Relaxed structures: Co5InAl4

Films of Co5InAl4 were cut with (110) or (101) faces. Each has the bulk's composition, and bare surfaces. Indices refer to the conventional cell of the ordered crystal (P4/mmm). On the cubic axes of the simpler crystal in which Al and In aren't told apart, (110) is of the type {110} and (101) is of the type {510}. The in-plane lattice was held at the bulk's, and all atoms relaxed.

The (110) surface of Co5InAl4 (P4/mmm), 8.0 Å film, relaxed in r2SCAN:
40
Lattice="14.8002 0 0 0 4.0199 0 0 0 19.0207" pbc="T T F"
In 7.4 0 6.02
Al 1.422 0 6.456
Al 4.267 0 6.452
Al 10.533 0 6.452
Al 13.378 0 6.456
Co 5.665 2.01 6.539
Co 9.135 2.01 6.539
Co 0 2.01 6.606
Co 2.855 2.01 6.6
Co 11.945 2.01 6.6
In 7.4 2.01 8.424
Co 0 0 8.534
Co 2.849 0 8.532
Co 5.679 0 8.51
Co 9.121 0 8.51
Co 11.952 0 8.532
Al 1.428 2.01 8.51
Al 4.29 2.01 8.511
Al 10.51 2.01 8.511
Al 13.372 2.01 8.51
Al 1.428 0 10.51
Al 4.29 0 10.51
Al 10.51 0 10.51
Al 13.372 0 10.51
Co 0 2.01 10.487
Co 2.849 2.01 10.489
Co 5.679 2.01 10.511
Co 9.121 2.01 10.511
Co 11.952 2.01 10.489
In 7.4 0 10.597
Co 0 0 12.415
Co 2.855 0 12.421
Co 11.945 0 12.421
Co 5.665 0 12.481
Co 9.135 0 12.481
Al 1.422 2.01 12.565
Al 4.267 2.01 12.569
Al 10.533 2.01 12.569
Al 13.378 2.01 12.565
In 7.4 2.01 13
